Relaxed structures: MgHgTe2

Films of MgHgTe2 with (11-20) faces were cut to different thicknesses. Each has the bulk's composition, and bare surfaces. The in-plane lattice was held at the bulk's, and all atoms relaxed.

MgHgTe2 (P3m1), relaxed in HSE06 (VASP):
{"group": "P3m1", "cell": {"a": 4.612, "c": 7.506}, "sites": [["Hg", "1b", "1/3", "2/3", 0.494], ["Mg", "1a", 0, 0, 0.9997], ["Te", "1a", 0, 0, 0.6246], ["Te", "1b", "1/3", "2/3", 0.1148]]}

MgHgTe2 (P3m1), relaxed in TM (VASP):
{"group": "P3m1", "cell": {"a": 4.586, "c": 7.456}, "sites": [["Hg", "1b", "1/3", "2/3", 0.4934], ["Mg", "1a", 0, 0, 0.0004], ["Te", "1a", 0, 0, 0.6255], ["Te", "1b", "1/3", "2/3", 0.1139]]}

The (11-20) surface of MgHgTe2 (P3m1), 4.6 Å film, relaxed in HSE06 (VASP):
8
Lattice="7.5054 0 0 0 7.9889 0 0 0 15.2952" pbc="T T F"
Te 2.693 3.974 6.236
Te 6.489 1.37 6.296
Hg 3.909 1.686 7.284
Mg 0.17 3.622 7.274
Hg 3.909 5.68 8.011
Mg 0.17 7.617 8.021
Te 6.489 5.364 9
Te 2.693 7.968 9.059

The (11-20) surface of MgHgTe2 (P3m1), 4.6 Å film, relaxed in PBEsol (GPAW):
8
Lattice="7.4561 0 0 0 7.9425 0 0 0 15.2952" pbc="T T F"
Te 2.681 3.948 6.236
Te 6.439 1.371 6.262
Hg 3.885 1.671 7.287
Mg 0.169 3.599 7.305
Hg 3.885 5.642 8.008
Mg 0.169 7.571 7.991
Te 6.439 5.343 9.033
Te 2.681 7.919 9.06

The (11-20) surface of MgHgTe2 (P3m1), 4.6 Å film, relaxed in r2SCAN (VASP):
8
Lattice="7.5158 0 0 0 7.9953 0 0 0 15.2952" pbc="T T F"
Te 2.694 3.979 6.219
Te 6.5 1.369 6.297
Hg 3.912 1.689 7.294
Mg 0.174 3.624 7.271
Hg 3.912 5.687 8.001
Mg 0.174 7.621 8.024
Te 6.5 5.366 8.998
Te 2.694 7.977 9.076

The (11-20) surface of MgHgTe2 (P3m1), 4.6 Å film, relaxed in TM (VASP):
8
Lattice="7.4563 0 0 0 7.943 0 0 0 15.2952" pbc="T T F"
Te 2.674 3.955 6.202
Te 6.445 1.359 6.276
Hg 3.88 1.682 7.311
Mg 0.176 3.595 7.292
Hg 3.88 5.653 7.985
Mg 0.176 7.566 8.003
Te 6.445 5.331 9.019
Te 2.674 7.927 9.094

The (11-20) surface of MgHgTe2 (P3m1), 6.9 Å film, relaxed in HSE06 (VASP):
12
Lattice="7.5054 0 0 0 7.9889 0 0 0 17.5904" pbc="T T F"
Te 2.79 4.176 6.283
Te 6.614 1.155 6.357
Hg 4.011 1.795 6.954
Mg 0.2 3.579 6.959
Te 2.715 0.047 8.795
Mg 7.36 0 8.795
Hg 3.481 5.232 8.795
Te 6.502 5.266 8.795
Hg 4.011 1.795 10.637
Mg 0.2 3.579 10.632
Te 6.614 1.155 11.233
Te 2.79 4.176 11.307

The (11-20) surface of MgHgTe2 (P3m1), 6.9 Å film, relaxed in PBEsol (GPAW):
12
Lattice="7.4561 0 0 0 7.9425 0 0 0 17.5904" pbc="T T F"
Te 6.559 1.137 6.349
Te 2.79 4.165 6.287
Hg 3.98 1.793 7.002
Mg 0.207 3.549 6.976
Te 2.692 0.028 8.795
Mg 7.289 0.019 8.795
Hg 3.483 5.189 8.795
Te 6.443 5.245 8.795
Hg 3.98 1.793 10.588
Mg 0.207 3.549 10.614
Te 6.559 1.137 11.242
Te 2.79 4.165 11.303

The (11-20) surface of MgHgTe2 (P3m1), 6.9 Å film, relaxed in r2SCAN (VASP):
12
Lattice="7.5158 0 0 0 7.9953 0 0 0 17.5904" pbc="T T F"
Te 2.797 4.189 6.261
Te 6.628 1.159 6.358
Hg 4.022 1.807 6.978
Mg 0.206 3.586 6.957
Te 2.711 0.037 8.795
Hg 3.461 5.205 8.795
Te 6.512 5.265 8.795
Mg 7.366 7.988 8.795
Hg 4.022 1.807 10.613
Mg 0.206 3.586 10.633
Te 6.628 1.159 11.232
Te 2.797 4.189 11.329

The (11-20) surface of MgHgTe2 (P3m1), 6.9 Å film, relaxed in TM (VASP):
12
Lattice="7.4563 0 0 0 7.943 0 0 0 17.5904" pbc="T T F"
Te 2.789 4.193 6.241
Te 6.565 1.149 6.363
Mg 0.231 3.542 7
Hg 3.988 1.831 7.051
Te 2.687 0.016 8.795
Mg 7.29 0.012 8.795
Hg 3.412 5.085 8.795
Te 6.445 5.229 8.795
Hg 3.988 1.831 10.539
Mg 0.231 3.542 10.59
Te 6.565 1.149 11.227
Te 2.789 4.193 11.349

The (11-20) surface of MgHgTe2 (P3m1), 9.2 Å film, relaxed in HSE06 (VASP):
16
Lattice="7.5054 0 0 0 7.9889 0 0 0 19.8856" pbc="T T F"
Te 2.796 4.117 6.246
Te 6.626 1.218 6.315
Hg 4.039 1.786 7.047
Mg 0.265 3.555 7.127
Hg 3.633 5.291 8.637
Mg 7.397 0.001 8.67
Te 2.733 0.026 8.827
Te 6.539 5.309 8.865
Te 6.539 1.315 11.02
Te 2.733 4.021 11.058
Hg 3.633 1.297 11.249
Mg 7.397 3.995 11.215
Hg 4.039 5.78 12.839
Mg 0.265 7.549 12.759
Te 2.796 0.123 13.639
Te 6.626 5.213 13.571

The (11-20) surface of MgHgTe2 (P3m1), 9.2 Å film, relaxed in PBEsol (GPAW):
16
Lattice="7.4561 0 0 0 7.9425 0 0 0 19.8856" pbc="T T F"
Te 6.576 1.211 6.299
Te 2.793 4.105 6.268
Hg 4.018 1.787 7.094
Mg 0.284 3.511 7.19
Mg 7.332 0.009 8.655
Hg 3.609 5.253 8.663
Te 2.711 0.018 8.831
Te 6.482 5.286 8.89
Te 6.482 1.315 10.996
Te 2.711 3.99 11.054
Hg 3.609 1.282 11.222
Mg 7.332 3.98 11.23
Mg 0.284 7.482 12.695
Hg 4.018 5.758 12.792
Te 2.793 0.134 13.618
Te 6.576 5.182 13.587

The (11-20) surface of MgHgTe2 (P3m1), 9.2 Å film, relaxed in r2SCAN (VASP):
16
Lattice="7.5158 0 0 0 7.9953 0 0 0 19.8856" pbc="T T F"
Te 2.802 4.132 6.224
Te 6.638 1.222 6.321
Hg 4.049 1.807 7.068
Mg 0.274 3.562 7.12
Hg 3.631 5.27 8.643
Mg 7.402 -0.001 8.678
Te 2.73 0.016 8.82
Te 6.55 5.312 8.858
Te 6.55 1.314 11.028
Te 2.73 4.014 11.065
Hg 3.631 1.273 11.242
Mg 7.402 3.997 11.208
Hg 4.049 5.805 12.817
Mg 0.274 7.559 12.765
Te 6.638 5.22 13.565
Te 2.802 0.135 13.661

The (11-20) surface of MgHgTe2 (P3m1), 9.2 Å film, relaxed in TM (VASP):
16
Lattice="7.4563 0 0 0 7.943 0 0 0 19.8856" pbc="T T F"
Te 2.784 4.125 6.226
Te 6.581 1.231 6.326
Hg 4.028 1.841 7.16
Mg 0.319 3.502 7.235
Mg 7.322 0.014 8.669
Hg 3.591 5.184 8.665
Te 2.697 7.936 8.824
Te 6.482 5.29 8.888
Te 6.482 1.318 10.998
Te 2.697 3.965 11.062
Hg 3.591 1.213 11.221
Mg 7.322 3.986 11.217
Hg 4.028 5.812 12.726
Mg 0.319 7.474 12.651
Te 6.581 5.203 13.56
Te 2.784 0.154 13.66
